Relaxed structures: CaMg2Au2

In CaMg2Au2, one Au atom in 12 was replaced by Ni, Pd or Ag. All runs used one cell of 30 atoms, in which the atoms and the lattice relaxed.

CaMg2Au2 (P2/m), relaxed in r2SCAN:
{"group": "P2/m", "cell": {"a": 4.193, "b": 6.323, "c": 4.204, "beta": 90.02}, "sites": [["Au", "2l", 0.5, 0.2156, 0.5], ["Ca", "1a", 0, 0, 0], ["Mg", "1e", 0.5, 0.5, 0], ["Mg", "1f", 0, 0.5, 0.5]]}

CaMg2Au2 (P2/m), relaxed in PBEsol:
{"group": "P2/m", "cell": {"a": 4.175, "b": 6.288, "c": 4.18, "beta": 90.02}, "sites": [["Au", "2l", 0.5, 0.2149, 0.5], ["Ca", "1a", 0, 0, 0], ["Mg", "1e", 0.5, 0.5, 0], ["Mg", "1f", 0, 0.5, 0.5]]}

CaMg2Au2 (P2/m), relaxed in r2SCAN+rVV10:
{"group": "P2/m", "cell": {"a": 4.169, "b": 6.305, "c": 4.182, "beta": 90.02}, "sites": [["Au", "2l", 0.5, 0.2152, 0.5], ["Ca", "1a", 0, 0, 0], ["Mg", "1e", 0.5, 0.5, 0], ["Mg", "1f", 0, 0.5, 0.5]]}

CaMg2Au2 (P2/m), relaxed in HSE06:
{"group": "P2/m", "cell": {"a": 4.219, "b": 6.361, "c": 4.233, "beta": 90.04}, "sites": [["Au", "2l", 0.5, 0.2157, 0.5], ["Ca", "1a", 0, 0, 0], ["Mg", "1e", 0.5, 0.5, 0], ["Mg", "1f", 0, 0.5, 0.5]]}

Ni substituting for Au in CaMg2Au2 (P2/m), 1 in 12, relaxed in r2SCAN:
30
Lattice="-4.2098 -4.2112 -6.2131 4.2098 4.2112 -6.2131 8.4258 -4.2174 0" pbc="T T T"
Ca 0.01 0.005 -12.403
Au 2.098 -2.139 -11.084
Au 6.297 -2.129 -11.083
Mg 8.451 -2.119 -9.408
Mg 2.104 0.019 -9.41
Mg 2.108 -4.214 -9.288
Mg 6.326 -4.245 -9.281
Mg -0.021 -2.109 -9.284
Mg 4.214 -2.12 -9.312
Au 2.108 -2.069 -7.573
Au 6.354 -2.104 -7.58
Au 2.105 2.106 -7.627
Au -2.105 -2.106 -7.334
Ca -0.017 -4.199 -6.185
Ca 4.233 -4.229 -6.185
Ca 8.416 -4.223 -6.19
Ca 4.209 0.006 -6.222
Ca 8.426 -0.012 -6.222
Au 2.129 -2.088 -4.87
Au 6.328 -2.078 -4.871
Au 2.105 2.106 -4.889
Ni -2.105 -2.106 -4.827
Mg 6.322 -4.237 -3.197
Mg -0.025 -2.099 -3.195
Mg 2.108 -4.214 -3.124
Mg 4.212 -2.097 -3.099
Mg 8.447 -2.108 -3.071
Mg 2.1 0.027 -3.068
Au 2.072 -2.114 -1.366
Au 6.317 -2.149 -1.359

Ni substituting for Au in CaMg2Au2 (P2/m), 1 in 12, relaxed in PBEsol:
30
Lattice="-4.186 -4.1835 -6.1914 4.186 4.1835 -6.1914 8.3788 -4.1905 0" pbc="T T T"
Ca 0.013 0.006 -12.358
Au 2.086 -2.131 -11.049
Au 6.258 -2.118 -11.048
Mg 8.403 -2.106 -9.378
Mg 2.093 0.02 -9.381
Mg -0.021 -2.094 -9.252
Mg 4.19 -2.106 -9.277
Mg 2.096 -4.187 -9.247
Mg 6.289 -4.218 -9.248
Au 2.093 2.092 -7.593
Au 6.32 -2.09 -7.547
Au 2.094 -2.049 -7.539
Au -2.093 -2.092 -7.314
Ca -0.019 -4.169 -6.162
Ca 4.212 -4.205 -6.162
Ca 8.365 -4.197 -6.167
Ca 4.188 0.006 -6.201
Ca 8.377 -0.013 -6.201
Au 2.121 -2.072 -4.857
Au 6.293 -2.06 -4.858
Au 2.093 2.092 -4.879
Ni -2.093 -2.092 -4.817
Mg 6.286 -4.21 -3.189
Mg -0.024 -2.084 -3.186
Mg 2.096 -4.187 -3.115
Mg 4.189 -2.084 -3.085
Mg 8.4 -2.096 -3.061
Mg 2.09 0.028 -3.056
Au 2.059 -2.1 -1.356
Au 6.285 -2.141 -1.348

Ni substituting for Au in CaMg2Au2 (P2/m), 1 in 12, relaxed in r2SCAN+rVV10:
30
Lattice="-4.1882 -4.1894 -6.1947 4.1882 4.1894 -6.1947 8.3829 -4.1959 0" pbc="T T T"
Ca 0.009 0.004 -12.367
Au 2.087 -2.131 -11.053
Au 6.264 -2.119 -11.052
Mg 8.407 -2.108 -9.38
Mg 2.093 0.018 -9.382
Mg 2.097 -4.193 -9.258
Mg 6.294 -4.223 -9.252
Mg -0.021 -2.099 -9.257
Mg 4.192 -2.109 -9.284
Au 6.322 -2.092 -7.555
Au 2.094 2.095 -7.602
Au 2.097 -2.057 -7.548
Au -2.094 -2.095 -7.314
Ca -0.015 -4.179 -6.167
Ca 4.21 -4.206 -6.167
Ca 8.374 -4.2 -6.172
Ca 4.187 0.006 -6.204
Ca 8.384 -0.012 -6.204
Au 2.119 -2.076 -4.857
Au 6.296 -2.065 -4.858
Au 2.094 2.095 -4.877
Ni -2.094 -2.095 -4.816
Mg 6.29 -4.214 -3.188
Mg -0.025 -2.088 -3.185
Mg 2.097 -4.193 -3.115
Mg 4.19 -2.086 -3.089
Mg 8.404 -2.097 -3.062
Mg 2.089 0.027 -3.058
Au 2.061 -2.104 -1.36
Au 6.286 -2.139 -1.353

Ni substituting for Au in CaMg2Au2 (P2/m), 1 in 12, relaxed in HSE06:
30
Lattice="-4.2456 -4.2468 -6.2268 4.2456 4.2468 -6.2268 8.496 -4.2516 0" pbc="T T T"
Ca 0.011 0.006 -12.432
Au 2.115 -2.161 -11.107
Au 6.345 -2.147 -11.102
Mg 8.518 -2.137 -9.435
Mg 2.121 0.014 -9.435
Mg 6.378 -4.286 -9.303
Mg 2.125 -4.249 -9.307
Mg -0.026 -2.128 -9.306
Mg 4.248 -2.141 -9.331
Au 2.123 2.123 -7.669
Au 2.121 -2.087 -7.592
Au 6.407 -2.126 -7.603
Au -2.123 -2.123 -7.333
Ca 4.268 -4.264 -6.2
Ca 8.485 -4.257 -6.206
Ca -0.017 -4.235 -6.2
Ca 4.245 0.005 -6.24
Ca 8.497 -0.01 -6.24
Au 2.151 -2.104 -4.876
Au 6.381 -2.09 -4.88
Au 2.123 2.123 -4.915
Ni -2.123 -2.123 -4.77
Mg 6.375 -4.266 -3.209
Mg -0.022 -2.114 -3.208
Mg 2.125 -4.249 -3.131
Mg 4.248 -2.111 -3.105
Mg 8.522 -2.124 -3.079
Mg 2.118 0.035 -3.076
Au 6.375 -2.165 -1.366
Au 2.089 -2.126 -1.376

Pd substituting for Au in CaMg2Au2 (P2/m), 1 in 12, relaxed in r2SCAN:
30
Lattice="-4.2054 -4.2124 -6.2583 4.2054 4.2124 -6.2583 8.4172 -4.2189 0" pbc="T T T"
Au 2.102 -2.126 -11.168
Au 6.299 -2.12 -11.166
Mg 2.106 -4.216 -9.373
Mg 6.316 -4.235 -9.376
Mg -0.01 -2.112 -9.375
Mg 4.211 -2.122 -9.383
Mg 8.415 -2.118 -9.426
Mg 2.104 -0.007 -9.425
Au 2.103 2.106 -7.672
Au 2.106 -2.097 -7.616
Au 6.326 -2.112 -7.621
Au -2.103 -2.106 -7.514
Ca 4.208 -0.002 -6.266
Ca 8.415 -0.005 -6.266
Ca -4.193 -4.201 -6.247
Ca -0.011 -4.202 -6.243
Ca 4.223 -4.229 -6.243
Ca -0.012 -0.012 -6.247
Au 2.118 -2.099 -4.908
Au 6.315 -2.093 -4.91
Au 2.103 2.106 -4.937
Pd -2.103 -2.106 -4.82
Mg 6.314 -4.212 -3.167
Mg 0.002 -2.101 -3.168
Mg 2.106 -4.216 -3.135
Mg 4.207 -2.097 -3.124
Mg 8.427 -2.107 -3.117
Mg 2.101 0.016 -3.118
Au 2.091 -2.107 -1.363
Au 6.311 -2.122 -1.358

Pd substituting for Au in CaMg2Au2 (P2/m), 1 in 12, relaxed in PBEsol:
30
Lattice="-4.1849 -4.186 -6.2306 4.1849 4.186 -6.2306 8.3767 -4.1929 0" pbc="T T T"
Au 2.092 -2.117 -11.122
Au 6.265 -2.107 -11.12
Mg 8.375 -2.106 -9.386
Mg 2.093 -0.006 -9.386
Mg 2.096 -4.189 -9.327
Mg 6.285 -4.21 -9.334
Mg -0.011 -2.099 -9.334
Mg 4.189 -2.109 -9.339
Au 2.093 -2.08 -7.577
Au 6.297 -2.1 -7.583
Au 2.092 2.093 -7.633
Au -2.092 -2.093 -7.478
Ca -4.17 -4.173 -6.218
Ca -0.015 -4.173 -6.213
Ca 4.207 -4.206 -6.213
Ca 8.362 -4.206 -6.218
Ca 4.188 0 -6.239
Ca 8.374 -0.007 -6.239
Au 2.112 -2.086 -4.889
Au 6.285 -2.075 -4.891
Au 2.092 2.093 -4.922
Pd -2.092 -2.093 -4.807
Mg 6.283 -4.187 -3.156
Mg 0.002 -2.087 -3.156
Mg 2.096 -4.189 -3.121
Mg 4.187 -2.084 -3.108
Mg 8.388 -2.094 -3.104
Mg 2.092 0.017 -3.104
Au 2.08 -2.093 -1.353
Au 6.283 -2.113 -1.347

Pd substituting for Au in CaMg2Au2 (P2/m), 1 in 12, relaxed in r2SCAN+rVV10:
30
Lattice="-4.1827 -4.1905 -6.2401 4.1827 4.1905 -6.2401 8.3727 -4.1977 0" pbc="T T T"
Au 2.091 -2.116 -11.137
Au 6.265 -2.109 -11.135
Mg 4.188 -2.111 -9.355
Mg 8.37 -2.108 -9.398
Mg 2.092 -0.007 -9.397
Mg 2.095 -4.194 -9.345
Mg 6.283 -4.214 -9.348
Mg -0.01 -2.101 -9.348
Au 2.094 -2.086 -7.592
Au 6.293 -2.101 -7.597
Au 2.091 2.095 -7.647
Au -2.091 -2.095 -7.492
Ca -4.171 -4.18 -6.229
Ca -0.011 -4.181 -6.225
Ca 4.2 -4.207 -6.225
Ca -0.011 -0.011 -6.229
Ca 4.185 -0.002 -6.248
Ca 8.37 -0.005 -6.248
Au 2.107 -2.088 -4.895
Au 6.282 -2.081 -4.897
Au 2.091 2.095 -4.925
Pd -2.091 -2.095 -4.81
Mg 6.28 -4.191 -3.157
Mg 0.002 -2.09 -3.158
Mg 2.095 -4.194 -3.126
Mg 4.185 -2.086 -3.115
Mg 8.383 -2.096 -3.108
Mg 2.09 0.016 -3.108
Au 2.08 -2.097 -1.357
Au 6.278 -2.112 -1.352

Pd substituting for Au in CaMg2Au2 (P2/m), 1 in 12, relaxed in HSE06:
30
Lattice="-4.2389 -4.2429 -6.2832 4.2389 4.2429 -6.2832 8.4838 -4.2489 0" pbc="T T T"
Au 2.118 -2.143 -11.211
Au 6.346 -2.134 -11.208
Mg 8.48 -2.134 -9.466
Mg 2.12 -0.01 -9.465
Mg 6.366 -4.268 -9.414
Mg 2.122 -4.246 -9.41
Mg -0.012 -2.128 -9.413
Mg 4.243 -2.139 -9.419
Au 6.377 -2.129 -7.655
Au 2.119 2.121 -7.715
Au 2.12 -2.112 -7.649
Au -2.119 -2.121 -7.538
Ca 4.257 -4.26 -6.268
Ca -4.225 -4.23 -6.272
Ca -0.012 -4.232 -6.268
Ca -0.014 -0.013 -6.272
Ca 4.242 -0.003 -6.293
Ca 8.481 -0.003 -6.293
Au 2.119 2.121 -4.964
Au 2.138 -2.115 -4.924
Au 6.366 -2.106 -4.928
Pd -2.119 -2.121 -4.808
Mg 6.364 -4.239 -3.182
Mg 0.004 -2.115 -3.183
Mg 2.122 -4.246 -3.146
Mg 4.241 -2.11 -3.136
Mg 8.496 -2.121 -3.13
Mg 2.118 0.019 -3.131
Au 2.107 -2.12 -1.372
Au 6.363 -2.136 -1.366

Ag substituting for Au in CaMg2Au2 (P2/m), 1 in 12, relaxed in r2SCAN:
30
Lattice="-4.2009 -4.2112 -6.3194 4.2009 4.2112 -6.3194 8.4028 -4.2121 0" pbc="T T T"
Au 2.098 -2.084 -11.276
Au 6.328 -2.115 -11.277
Mg 6.303 -4.214 -9.476
Mg 0 -2.109 -9.477
Mg 4.206 -2.109 -9.494
Mg 8.387 -2.106 -9.445
Mg 2.105 -0.017 -9.446
Au -2.1 -2.106 -7.673
Au 2.107 -2.125 -7.683
Au 6.285 -2.101 -7.68
Au 2.1 2.106 -7.698
Ca 0.019 -4.232 -6.339
Ca 4.183 -4.191 -6.339
Ca 8.421 -4.192 -6.335
Ca 4.203 -0.001 -6.315
Ca 8.401 0 -6.315
Ca 4.182 4.191 -6.335
Ag -2.1 -2.106 -4.97
Au 2.075 -2.097 -4.958
Au 6.305 -2.128 -4.957
Au 2.1 2.106 -4.959
Mg 2.101 -4.212 -3.166
Mg 4.197 -2.103 -3.175
Mg 8.403 -2.103 -3.157
Mg 2.1 0.002 -3.157
Mg 6.302 0 -3.183
Mg 6.298 -4.195 -3.126
Mg 0.016 -2.106 -3.126
Au 2.118 -2.112 -1.361
Au 6.296 -2.087 -1.364

Ag substituting for Au in CaMg2Au2 (P2/m), 1 in 12, relaxed in PBEsol:
30
Lattice="-4.183 -4.1877 -6.2841 4.183 4.1877 -6.2841 8.3668 -4.1885 0" pbc="T T T"
Au 2.088 -2.073 -11.218
Au 6.299 -2.104 -11.218
Mg 6.276 -4.191 -9.422
Mg -0.001 -2.097 -9.423
Mg 4.187 -2.097 -9.441
Mg 8.353 -2.095 -9.396
Mg 2.095 -0.015 -9.396
Au -2.091 -2.094 -7.623
Au 2.098 -2.113 -7.637
Au 6.258 -2.089 -7.634
Au 2.091 2.094 -7.649
Ca 0.018 -4.207 -6.303
Ca 4.166 -4.169 -6.303
Ca 0.018 0.018 -6.299
Ca 4.185 -0.001 -6.281
Ca 8.365 0 -6.281
Ca 4.165 4.17 -6.299
Ag -2.091 -2.094 -4.94
Au 2.068 -2.085 -4.934
Au 6.279 -2.115 -4.933
Au 2.091 2.094 -4.935
Mg 4.18 -2.091 -3.157
Mg 6.275 0 -3.166
Mg 2.092 -4.188 -3.15
Mg 6.272 -4.174 -3.112
Mg 0.014 -2.094 -3.112
Mg 8.368 -2.092 -3.138
Mg 2.091 0.002 -3.138
Au 6.269 -2.075 -1.353
Au 2.109 -2.1 -1.35

Ag substituting for Au in CaMg2Au2 (P2/m), 1 in 12, relaxed in r2SCAN+rVV10:
30
Lattice="-4.1776 -4.1884 -6.3021 4.1776 4.1884 -6.3021 8.3565 -4.1897 0" pbc="T T T"
Au 2.086 -2.074 -11.248
Au 6.293 -2.104 -11.248
Mg 0 -2.097 -9.45
Mg 4.182 -2.098 -9.469
Mg 6.268 -4.191 -9.45
Mg 8.342 -2.095 -9.421
Mg 2.093 -0.016 -9.421
Au 2.096 -2.113 -7.661
Au 6.25 -2.089 -7.657
Au 2.089 2.094 -7.672
Au -2.089 -2.094 -7.648
Ca 0.018 -4.209 -6.321
Ca 4.16 -4.17 -6.321
Ca 8.374 -4.171 -6.318
Ca 4.18 -0.001 -6.297
Ca 8.354 0 -6.297
Ca 4.16 4.169 -6.318
Ag -2.089 -2.094 -4.957
Au 2.064 -2.086 -4.946
Au 6.271 -2.116 -4.946
Au 2.089 2.094 -4.947
Mg 2.089 -4.189 -3.159
Mg 4.174 -2.092 -3.167
Mg 6.267 -0.001 -3.175
Mg 6.263 -4.173 -3.119
Mg 0.015 -2.094 -3.119
Mg 8.357 -2.092 -3.148
Mg 2.088 0.002 -3.147
Au 2.107 -2.101 -1.355
Au 6.26 -2.076 -1.359

Ag substituting for Au in CaMg2Au2 (P2/m), 1 in 12, relaxed in HSE06:
30
Lattice="-4.2306 -4.2411 -6.3571 4.2306 4.2411 -6.3571 8.4626 -4.2424 0" pbc="T T T"
Au 2.114 -2.095 -11.342
Au 6.376 -2.13 -11.343
Mg 4.236 -2.124 -9.552
Mg 6.347 -4.243 -9.535
Mg 0.001 -2.124 -9.535
Mg 8.445 -2.121 -9.495
Mg 2.12 -0.019 -9.495
Au -2.115 -2.121 -7.73
Au 2.121 -2.144 -7.73
Au 6.326 -2.116 -7.726
Au 2.115 2.121 -7.745
Ca 0.022 -4.264 -6.379
Ca 4.21 -4.219 -6.379
Ca 0.02 0.022 -6.375
Ca 4.232 -0.001 -6.352
Ca 8.461 0 -6.352
Ca 4.21 4.22 -6.375
Ag -2.115 -2.121 -5.002
Au 2.086 -2.112 -4.986
Au 6.349 -2.147 -4.984
Au 2.115 2.121 -4.988
Mg 2.116 -4.242 -3.184
Mg 4.227 -2.118 -3.194
Mg 8.462 -2.118 -3.178
Mg 2.115 0 -3.178
Mg 6.347 -0.001 -3.205
Mg 6.342 -4.223 -3.138
Mg 0.018 -2.121 -3.138
Au 2.136 -2.127 -1.368
Au 6.341 -2.099 -1.373
